Relaxed structures: ZnGeP2

Biaxial strain was applied to ZnGeP2 in the (001) plane. Positive strain is tensile. The atoms and the rest of the lattice relaxed, so that the only stress is the imposed one.

ZnGeP2 (I-42d), -1% biaxial strain in the (001) plane, relaxed in r2SCAN (VASP):
{"group": "I-42d", "cell": {"a": 5.388, "c": 10.822}, "sites": [["Ge", "4b", 0, 0, 0.5], ["P", "8d", 0.2465, 0.25, 0.625], ["Zn", "4a", 0, 0, 0]]}

ZnGeP2 (I-42d), -1% biaxial strain in the (001) plane, relaxed in PBE (GPAW):
{"group": "I-42d", "cell": {"a": 5.451, "c": 10.948}, "sites": [["Ge", "4b", 0, 0, 0.5], ["P", "8d", 0.2478, 0.25, 0.625], ["Zn", "4a", 0, 0, 0]]}

ZnGeP2 (I-42d), -2% biaxial strain in the (001) plane, relaxed in r2SCAN (VASP):
{"group": "I-42d", "cell": {"a": 5.333, "c": 10.916}, "sites": [["Ge", "4b", 0, 0, 0.5], ["P", "8d", 0.2472, 0.25, 0.625], ["Zn", "4a", 0, 0, 0]]}

ZnGeP2 (I-42d), -2% biaxial strain in the (001) plane, relaxed in PBE (GPAW):
{"group": "I-42d", "cell": {"a": 5.396, "c": 11.043}, "sites": [["Ge", "4b", 0, 0, 0.5], ["P", "8d", 0.2486, 0.25, 0.625], ["Zn", "4a", 0, 0, 0]]}

ZnGeP2 (I-42d), -3% biaxial strain in the (001) plane, relaxed in r2SCAN (VASP):
{"group": "I-42d", "cell": {"a": 5.279, "c": 11.009}, "sites": [["Ge", "4b", 0, 0, 0.5], ["P", "8d", 0.248, 0.25, 0.625], ["Zn", "4a", 0, 0, 0]]}

ZnGeP2 (I-42d), -3% biaxial strain in the (001) plane, relaxed in PBE (GPAW):
{"group": "I-42d", "cell": {"a": 5.341, "c": 11.137}, "sites": [["Ge", "4b", 0, 0, 0.5], ["P", "8d", 0.2494, 0.25, 0.625], ["Zn", "4a", 0, 0, 0]]}

ZnGeP2 (I-42d), -3% biaxial strain in the (001) plane, other dimensions held, relaxed in r2SCAN (VASP):
{"group": "I-42d", "cell": {"a": 5.279, "c": 10.728}, "sites": [["Ge", "4b", 0, 0, 0.5], ["P", "8d", 0.248, 0.25, 0.625], ["Zn", "4a", 0, 0, 0]]}

ZnGeP2 (I-42d), -3% biaxial strain in the (001) plane, other dimensions held, relaxed in PBE (GPAW):
{"group": "I-42d", "cell": {"a": 5.341, "c": 10.851}, "sites": [["Ge", "4b", 0, 0, 0.5], ["P", "8d", 0.2494, 0.25, 0.625], ["Zn", "4a", 0, 0, 0]]}
